Relaxed structures: SiO2

The crystal structure of SiO2 was changed from Pccn to P6222, P3221 or anatase. The composition was held, and the atoms and the lattice relaxed within each structure's symmetry.

SiO2 (Pccn), relaxed in PBEsol (VASP):
{"group": "Pccn", "cell": {"a": 4.734, "b": 8.094, "c": 8.643}, "sites": [["O", "4a", 0, 0, 0], ["O", "4c", 0.25, 0.25, 0.1402], ["O", "8e", 0.0981, 0.5573, 0.2038], ["Si", "8e", 0.1386, 0.063, 0.1595]]}
